Computed properties of VSeO5 (Pnma)

This crystal was modelled from TiSO5 (Pnma) by replacing Ti by Sn, then replacing S by Se, then replacing Sn by V.

Method
We optimised the atoms and lattice with plane-wave PBE, keeping the symmetry. We then ran r2SCAN on the result. For comparison we relaxed it with the machine-learned potential SevenNet-l3i5.

Computing times, on virtual CPUs of a shared Intel Xeon (Granite Rapids) server
Method | k-points | One run
PBE | 3×6×5 | 97 s on 8 CPUs
r2SCAN | 3×6×5 | 3.9 min on 4 CPUs
HSEsol | 2×3×3 | 18 min on 4 CPUs
SevenNet-l3i5 | n/a | 1.6 s on 1 CPU
One run is the wall time to compute the 28-atom cell from scratch, at fixed geometry with those k-points, plus any analysis of its bands, orbitals and charges, which differs between methods.

A machine-learned potential finds that this structure, once disturbed, distorts and gains at least 41 meV per atom. The density of states is a broadened average over interpolated bands, and can be 20% or more from the value at the Fermi level itself. The orbitals' densities at the program's own Fermi level add up to more than the PBE density of states. Two such values in three are over 10% too low, and some by half. PBE often misses the gap of magnetic compounds like this one. The spins were started parallel, and another order may lie lower.

Structure
{"space_group": "Pnma (No. 62)", "abc_angstrom": [11.391, 5.362, 6.641], "angles": [90, 90, 90], "sites": [["O", "4c", 0.1067, 0.75, 0.287], ["O", "4a", 0, 0, 0], ["O", "4c", 0.1987, 0.25, 0.0159], ["O", "8d", 0.1155, 0.0102, 0.6388], ["Se", "4c", 0.3442, 0.25, 0.0242], ["V", "4c", 0.0496, 0.25, 0.852]]}

Properties
Property | PBE | SevenNet-l3i5 | r2SCAN
Formation energy (eV/atom) | −1.270 | n/a | n/a
Spin moment per atom (μB) | 0.14 | n/a | 0.14
Volume per atom (Å³) | 14.49 | 14.76 | n/a
Density of states within 0.4 eV of E_F (states/eV per atom) | 0.19 | n/a | 0.15

It has no band gap in PBE, and the states at the Fermi level are mainly V d.

Stability
At 0 K, SevenNet-l3i5 finds it unstable, with imaginary vibration at the zone centre (down to 356i cm⁻¹).